Relaxed structures: In3GaAl4As8

The amount of B in In3GaAl4As8 was varied, by putting it in place of one Al atom (site 2 of 4) in cells of 64, 32 and 16 atoms. In each cell the atoms and the lattice relaxed.

In3GaAl4As8 (Pm), relaxed in optB86b-vdW (VASP):
{"group": "Pm", "cell": {"a": 8.293, "b": 4.146, "c": 12.439, "beta": 109.44}, "sites": [["Al", "1a", 0.688, 0, 0.8751], ["Al", "1b", 0.0552, 0.5, 0.1202], ["Al", "1b", 0.3207, 0.5, 0.6296], ["Al", "1b", 0.8085, 0.5, 0.6295], ["As", "1a", 0.2623, 0, 0.5132], ["As", "1a", 0.5131, 0, 0.0021], ["As", "1a", 0.7505, 0, 0.5133], ["As", "1a", 0.9888, 0, 0.0031], ["As", "1b", 0.1187, 0.5, 0.738], ["As", "1b", 0.366, 0.5, 0.2318], ["As", "1b", 0.6274, 0.5, 0.7553], ["As", "1b", 0.8724, 0.5, 0.2428], ["Ga", "1b", 0.5665, 0.5, 0.1206], ["In", "1a", 0.1871, 0, 0.875], ["In", "1a", 0.4351, 0, 0.3698], ["In", "1a", 0.9399, 0, 0.3806]]}

In3GaAl4As8 (Pm), relaxed in r2SCAN+SOC (our DFT code):
{"group": "Pm", "cell": {"a": 8.245, "b": 4.122, "c": 12.377, "beta": 109.42}, "sites": [["Al", "1a", 0.6879, 0, 0.8753], ["Al", "1b", 0.0554, 0.5, 0.1202], ["Al", "1b", 0.3202, 0.5, 0.6294], ["Al", "1b", 0.8089, 0.5, 0.6296], ["As", "1a", 0.2617, 0, 0.5129], ["As", "1a", 0.5131, 0, 0.0024], ["As", "1a", 0.751, 0, 0.5132], ["As", "1a", 0.9891, 0, 0.003], ["As", "1b", 0.119, 0.5, 0.7383], ["As", "1b", 0.3663, 0.5, 0.2322], ["As", "1b", 0.6272, 0.5, 0.7552], ["As", "1b", 0.8719, 0.5, 0.2423], ["Ga", "1b", 0.5662, 0.5, 0.1207], ["In", "1a", 0.1873, 0, 0.8751], ["In", "1a", 0.4354, 0, 0.3702], ["In", "1a", 0.9395, 0, 0.38]]}

B substituting for Al (site 2 of 4) in In3GaAl4As8 (Pm), 6.25% B, relaxed in HSE06 (our DFT code):
64
Lattice="8.2122 8.2071 0.0021 8.2122 -8.2071 0.0021 -4.1091 0 -11.623" pbc="T T T"
As -3.771 0 -11.493
As -0.319 0 -11.476
Al 6.153 -4.187 -10.178
In 2.054 -4.107 -10.165
B -2.05 0 -10.198
In 1.983 0 -10.157
Al 6.151 0 -10.167
In 10.343 0 -10.176
In 2.054 4.107 -10.165
Al 6.153 4.187 -10.178
As 6.162 -6.401 -8.944
As 6.162 6.401 -8.944
As 6.158 -2.093 -8.789
As 6.158 2.093 -8.789
As 2.057 -2.057 -8.572
As 10.263 -2.046 -8.576
As 10.263 2.046 -8.576
As 2.057 2.057 -8.572
Al 4.19 -6.213 -7.377
Al -0.083 -2.001 -7.375
Al -0.083 2.001 -7.375
Al 4.19 6.213 -7.377
Al 4.167 -2.067 -7.311
Al 8.152 -2.06 -7.315
Al 4.167 2.067 -7.311
Al 8.152 2.06 -7.315
As 4.195 -4.151 -5.988
As 8.126 -4.137 -5.988
As -0.042 0 -5.956
As 4.159 0 -5.966
As 8.154 0 -5.959
As 8.126 4.137 -5.988
As 4.195 4.151 -5.988
As 12.366 0 -5.945
In 10.267 -4.097 -4.477
In 10.267 4.097 -4.477
In 2.062 0 -4.42
In 10.257 0 -4.418
In 6.159 -4.11 -4.253
In 6.151 0 -4.288
In 14.377 0 -4.289
In 6.159 4.11 -4.253
As 2.049 -2.068 -2.842
As 10.249 -2.063 -2.832
As 2.049 2.068 -2.842
As 10.249 2.063 -2.832
As 6.118 -2.032 -2.654
As 6.118 2.032 -2.654
As 6.194 -6.182 -2.648
As 6.194 6.182 -2.648
Al 8.244 -2.047 -1.395
Ga 12.267 -2.047 -1.4
Al 8.244 2.047 -1.395
Ga 12.267 2.047 -1.4
Al 8.312 -6.186 -1.341
Ga 3.997 -2.021 -1.339
Ga 3.997 2.021 -1.339
Al 8.312 6.186 -1.341
As 8.313 -4.103 -0.031
As 12.22 -4.1 -0.018
As 8.279 0 -0.016
As 12.247 0 -0.008
As 8.313 4.103 -0.031
As 12.22 4.1 -0.018

B substituting for Al (site 2 of 4) in In3GaAl4As8 (Pm), 6.25% B, relaxed in PBEsol (our DFT code):
64
Lattice="8.191 8.1891 0.0027 8.191 -8.1891 0.0027 -4.0993 0 -11.5833" pbc="T T T"
As -3.752 0 -11.453
As -0.323 0 -11.439
B -2.043 0 -10.165
Al 6.137 -4.182 -10.141
In 2.045 -4.098 -10.132
In 1.974 0 -10.121
Al 6.135 0 -10.131
In 10.319 0 -10.147
In 2.045 4.098 -10.132
Al 6.137 4.182 -10.141
As 6.148 -6.397 -8.922
As 6.148 6.397 -8.922
As 6.144 -2.09 -8.762
As 6.144 2.09 -8.762
As 2.051 -2.055 -8.538
As 10.235 -2.041 -8.545
As 10.235 2.041 -8.545
As 2.051 2.055 -8.538
Al 4.186 -6.202 -7.357
Al 4.186 6.202 -7.357
Al 4.161 -2.064 -7.284
Al 8.127 -2.055 -7.287
Al -0.089 -1.995 -7.349
Al -0.089 1.995 -7.349
Al 4.161 2.064 -7.284
Al 8.127 2.055 -7.287
As 4.195 -4.146 -5.97
As 8.097 -4.13 -5.964
As 4.195 4.146 -5.97
As 8.097 4.13 -5.964
As -0.043 0 -5.93
As 4.15 0 -5.947
As 8.13 0 -5.934
As 12.334 0 -5.924
In 10.244 -4.087 -4.473
In 10.244 4.087 -4.473
In 2.06 0 -4.403
In 10.231 0 -4.402
In 6.133 0 -4.268
In 14.337 0 -4.27
In 6.142 -4.101 -4.224
In 6.142 4.101 -4.224
As 2.047 -2.069 -2.837
As 10.224 -2.062 -2.825
As 2.047 2.069 -2.837
As 10.224 2.062 -2.825
As 6.174 -6.172 -2.631
As 6.094 -2.024 -2.635
As 6.094 2.024 -2.635
As 6.174 6.172 -2.631
Al 8.222 -2.042 -1.39
Ga 12.231 -2.042 -1.397
Al 8.222 2.042 -1.39
Ga 12.231 2.042 -1.397
Al 8.292 -6.174 -1.335
Ga 3.981 -2.015 -1.332
Ga 3.981 2.015 -1.332
Al 8.292 6.174 -1.335
As 8.291 -4.093 -0.031
As 12.188 -4.09 -0.024
As 8.255 0 -0.014
As 12.216 0 -0.014
As 8.291 4.093 -0.031
As 12.188 4.09 -0.024

B substituting for Al (site 2 of 4) in In3GaAl4As8 (Pm), 6.25% B, relaxed in r2SCAN (our DFT code):
64
Lattice="8.2075 8.2014 0.0025 8.2075 -8.2014 0.0025 -4.1074 0 -11.6211" pbc="T T T"
As -3.773 0 -11.498
As -0.315 0 -11.482
Al 6.15 -4.18 -10.177
In 2.05 -4.104 -10.166
B -2.049 0 -10.199
In 1.983 0 -10.158
Al 6.147 0 -10.165
In 10.334 0 -10.177
In 2.05 4.104 -10.166
Al 6.15 4.18 -10.177
As 6.159 -6.388 -8.938
As 6.159 6.388 -8.938
As 6.155 -2.09 -8.787
As 6.155 2.09 -8.787
As 2.056 -2.056 -8.569
As 10.256 -2.045 -8.573
As 10.256 2.045 -8.573
As 2.056 2.056 -8.569
Al 4.186 -6.208 -7.376
Al -0.082 -2.001 -7.371
Al -0.082 2.001 -7.371
Al 4.186 6.208 -7.376
Al 4.165 -2.065 -7.311
Al 8.147 -2.058 -7.313
Al 4.165 2.065 -7.311
Al 8.147 2.058 -7.313
As 4.193 -4.147 -5.991
As 8.121 -4.133 -5.987
As -0.043 0 -5.956
As 4.157 0 -5.97
As 8.149 0 -5.959
As 4.193 4.147 -5.991
As 8.121 4.133 -5.987
As 12.359 0 -5.948
In 10.263 -4.094 -4.475
In 10.263 4.094 -4.475
In 2.063 0 -4.418
In 10.253 0 -4.416
In 6.145 0 -4.286
In 14.366 0 -4.287
In 6.153 -4.107 -4.25
In 6.153 4.107 -4.25
As 2.049 -2.067 -2.837
As 10.244 -2.062 -2.826
As 2.049 2.067 -2.837
As 10.244 2.062 -2.826
As 6.188 -6.178 -2.642
As 6.113 -2.03 -2.647
As 6.113 2.03 -2.647
As 6.188 6.178 -2.642
Al 8.239 -2.046 -1.392
Ga 12.259 -2.045 -1.399
Al 8.239 2.046 -1.392
Ga 12.259 2.045 -1.399
Al 8.306 -6.179 -1.341
Ga 3.995 -2.021 -1.34
Ga 3.995 2.021 -1.34
Al 8.306 6.179 -1.341
As 8.311 -4.1 -0.031
As 12.21 -4.097 -0.022
As 8.279 0 -0.017
As 12.236 0 -0.012
As 8.311 4.1 -0.031
As 12.21 4.097 -0.022

B substituting for Al (site 2 of 4) in In3GaAl4As8 (Pm), 12.5% B, relaxed in HSE06 (our DFT code):
32
Lattice="0 8.172 0 -8.1763 -4.086 -0.0039 4.0937 0 11.5456" pbc="T T T"
As -4.153 0 -0.001
As -7.849 4.086 0.13
As -4.411 4.086 0.133
Al -6.132 0 1.433
B -6.13 4.086 1.403
In -2.11 4.086 1.436
In -1.964 0 1.453
As -6.126 -2.261 2.646
As -6.126 2.261 2.646
As -2.038 2.05 3.033
As -2.038 6.122 3.033
Al -4.181 -2.099 4.216
Al 0.104 2.001 4.217
Al -4.181 2.099 4.216
Al 0.104 6.171 4.217
As -4.199 0 5.529
As 0.059 0 5.632
As 0.141 4.086 5.557
As -4.158 4.086 5.657
In -2.089 0 7.086
In -1.988 4.086 7.086
In 2.015 0 7.348
In 2.08 4.086 7.319
As -2.052 -2.043 8.703
As -2.052 2.043 8.703
As 2.043 2.051 8.963
As 2.043 6.121 8.963
Al -3.991 -2.076 10.209
Al -3.991 2.076 10.209
Ga -0.108 2.067 10.211
Ga -0.108 6.105 10.211
As -4.002 0 11.521

B substituting for Al (site 2 of 4) in In3GaAl4As8 (Pm), 12.5% B, relaxed in PBEsol (our DFT code):
32
Lattice="0 8.1563 0 -8.1546 -4.0782 -0.0051 4.0846 0 11.5011" pbc="T T T"
As -7.822 4.078 0.132
As -4.405 4.078 0.127
Al -6.113 0 1.433
In -1.957 0 1.449
B -6.112 4.078 1.395
In -2.107 4.078 1.425
As -6.106 -2.266 2.625
As -6.106 2.266 2.625
As -2.032 2.049 3.026
As -2.032 6.107 3.026
Al -4.176 -2.101 4.2
Al 0.113 1.996 4.197
Al -4.176 2.101 4.2
Al 0.113 6.16 4.197
As -4.196 0 5.5
As 0.157 4.078 5.531
As 0.063 0 5.61
As -4.153 4.078 5.646
In -2.088 0 7.047
In -1.972 4.078 7.048
In 2.003 0 7.334
In 2.08 4.078 7.302
As -2.044 -2.039 8.661
As -2.044 2.039 8.661
As 2.032 2.048 8.941
As 2.032 6.108 8.941
Al -3.978 -2.076 10.169
Al -3.978 2.076 10.169
Ga -0.114 2.063 10.172
Ga -0.114 6.093 10.172
As -3.988 0 11.474
As -0.056 0 11.496

B substituting for Al (site 2 of 4) in In3GaAl4As8 (Pm), 12.5% B, relaxed in r2SCAN (our DFT code):
32
Lattice="0 8.1688 0 -8.1738 -4.0844 -0.0045 4.0932 0 11.5451" pbc="T T T"
As -7.85 4.084 0.123
As -4.406 4.084 0.125
Al -6.129 0 1.432
In -1.966 0 1.45
B -6.128 4.084 1.399
In -2.108 4.084 1.433
As -6.122 -2.253 2.651
As -6.122 2.253 2.651
As -2.038 2.049 3.034
As -2.038 6.119 3.034
Al -4.177 -2.097 4.218
Al 0.102 2.001 4.217
Al -4.177 2.097 4.218
Al 0.102 6.168 4.217
As -4.196 0 5.528
As 0.059 0 5.627
As 0.14 4.084 5.553
As -4.157 4.084 5.655
In -2.086 0 7.087
In -1.986 4.084 7.088
In 2.013 0 7.348
In 2.077 4.084 7.319
As -2.049 -2.042 8.707
As -2.049 2.042 8.707
As 2.041 2.05 8.967
As 2.041 6.119 8.967
Al -3.991 -2.073 10.208
Al -3.991 2.073 10.208
Ga -0.106 2.065 10.209
Ga -0.106 6.104 10.209
As -3.996 0 11.519
As -0.063 0 11.539

B substituting for Al (site 2 of 4) in In3GaAl4As8 (Pm), 25% B, relaxed in HSE06 (our DFT code):
16
Lattice="0 -4.0354 0 8.1078 0 0.0046 -4.0474 0 11.4688" pbc="T T T"
As 0.309 0 0.127
As 3.757 0 0.141
B 2.031 0 1.353
In 6.09 0 1.43
As 2.035 -2.018 2.515
As 6.088 -2.018 3.03
Al 0.142 -2.018 4.149
Al 3.925 -2.018 4.152
As 0.142 0 5.546
As 3.928 0 5.55
In -2.018 0 6.985
In 2.033 0 7.342
As -2.038 -2.018 8.615
As 2.02 -2.018 9.005
Ga -0.165 -2.018 10.189
Al 4.197 -2.018 10.187

B substituting for Al (site 2 of 4) in In3GaAl4As8 (Pm), 25% B, relaxed in PBEsol (our DFT code):
16
Lattice="0 -4.0254 0 8.0897 0 0.0059 -4.0365 0 11.4208" pbc="T T T"
As 0.315 0 0.13
As 3.745 0 0.141
B 2.028 0 1.35
In 6.076 0 1.422
As 2.034 -2.013 2.488
As 6.075 -2.013 3.027
Al 0.155 -2.013 4.127
Al 3.906 -2.013 4.135
As 0.158 0 5.522
As 3.911 0 5.531
In -2.008 0 6.939
In 2.029 0 7.33
As -2.032 -2.013 8.567
As 2.008 -2.013 8.987
Ga -0.175 -2.013 10.148
Al 4.191 -2.013 10.146

B substituting for Al (site 2 of 4) in In3GaAl4As8 (Pm), 25% B, relaxed in r2SCAN (our DFT code):
16
Lattice="0 -4.0388 0 8.1097 0 0.0054 -4.0472 0 11.4618" pbc="T T T"
As 0.307 0 0.121
As 3.761 0 0.134
B 2.032 0 1.347
In 6.091 0 1.428
As 2.037 -2.019 2.522
As 6.089 -2.019 3.03
Al 0.14 -2.019 4.147
Al 3.929 -2.019 4.153
As 0.141 0 5.539
As 3.932 0 5.547
In -2.016 0 6.985
In 2.031 0 7.337
As -2.036 -2.019 8.616
As 2.02 -2.019 9.002
Ga -0.162 -2.019 10.182
Al 4.197 -2.019 10.181

B substituting for Al (site 2 of 4) in In3GaAl4As8 (Pm), 25% B, relaxed in optB86b-vdW (VASP):
16
Lattice="0 -4.0577 0 8.1548 0 0.0052 -4.07 0 11.5103" pbc="T T T"
As 0.316 0 0.125
As 3.776 0 0.142
B 2.042 0 1.361
In 6.127 0 1.433
As 2.048 -2.029 2.519
As 6.124 -2.029 3.052
Al 0.151 -2.029 4.161
Al 3.94 -2.029 4.165
As 0.158 0 5.562
As 3.941 0 5.566
In -2.026 0 6.991
In 2.046 0 7.386
As -2.052 -2.029 8.636
As 2.03 -2.029 9.06
Ga -0.176 -2.029 10.226
Al 4.227 -2.029 10.225

B substituting for Al (site 2 of 4) in In3GaAl4As8 (Pm), 25% B, relaxed in r2SCAN+SOC (our DFT code):
16
Lattice="0 -4.038 0 8.1085 0 0.0054 -4.0466 0 11.4608" pbc="T T T"
As 0.306 0 0.121
As 3.76 0 0.134
B 2.032 0 1.348
In 6.09 0 1.428
As 2.037 -2.019 2.523
As 6.088 -2.019 3.029
Al 0.14 -2.019 4.147
Al 3.929 -2.019 4.153
As 0.14 0 5.539
As 3.931 0 5.547
In -2.016 0 6.985
In 2.031 0 7.336
As -2.036 -2.019 8.615
As 2.019 -2.019 9
Ga -0.161 -2.019 10.181
Al 4.196 -2.019 10.18
